Computed properties of IrPt7Ni2 (Cm)

IrPt7Ni2 was derived from Ir4Ni (R-3m) by replacing 87.5% of the Ir by Pt in an ordered pattern.

PBEsol: plane-wave DFT, gave the structure
SevenNet-l3i5: machine-learned potential, relaxed for itself
r2SCAN: meta-GGA DFT, at the PBEsol geometry

Computing times, on virtual CPUs of a shared AMD EPYC server
Method | k-points | One run
PBEsol | 12×7×12 | 2 min on 16 CPUs
r2SCAN | 12×7×12 | 3.9 min on 6 CPUs
SevenNet-l3i5 | n/a | under 1 s on 1 CPU
One run is the wall time to compute the 10-atom cell from scratch, at fixed geometry with those k-points, plus any analysis of its bands, orbitals and charges, which differs between methods.

The density of states is a broadened average over interpolated bands, and can be 20% or more from the value at the Fermi level itself. The spins were started parallel, and another order may lie lower. A review of the runs doubts the density of states from PBEsol, as the average over energy may be far from the value at the Fermi level itself, and can even change the other way.

Property | Method and value
Formation energy (eV/atom) | PBEsol gives 0.012, SevenNet-l3i5 gives 0.065
Spin moment per atom (μB) | PBEsol gives 0.22, r2SCAN gives 0.29
Volume per atom (Å³) | PBEsol gives 14.14, SevenNet-l3i5 gives 14.74
Bulk modulus (GPa) | SevenNet-l3i5 gives 160
Density of states within 0.4 eV of E_F (states/eV per atom) | PBEsol gives 1.48, r2SCAN gives 1.03

It has no band gap in PBEsol, and the states at the Fermi level are mainly Pt d and Ni d.

At 0 K, SevenNet-l3i5 finds a vibration that is very soft or unstable. Its PBEsol energy of mixing from Ir4Ni and Pt4Ni in the R-3m structure is +26 meV/atom.

Monoclinic, Cm (No. 8), with a = 21.969 Å, b = 2.729 Å, c = 4.729 Å, β = 94.1°
Ni 2a (0.9998, 0, 0.002), 2a (0.4992, 0, 0.497)
Ir 2a (0.3023, 0, 0.101)
Pt 2a (0.8028, 0, 0.601), 2a (0.6996, 0, 0.902), 2a (0.1981, 0, 0.399), 2a (0.0927, 0, 0.698), 2a (0.5921, 0, 0.198), 2a (0.9057, 0, 0.299), 2a (0.4077, 0, 0.803)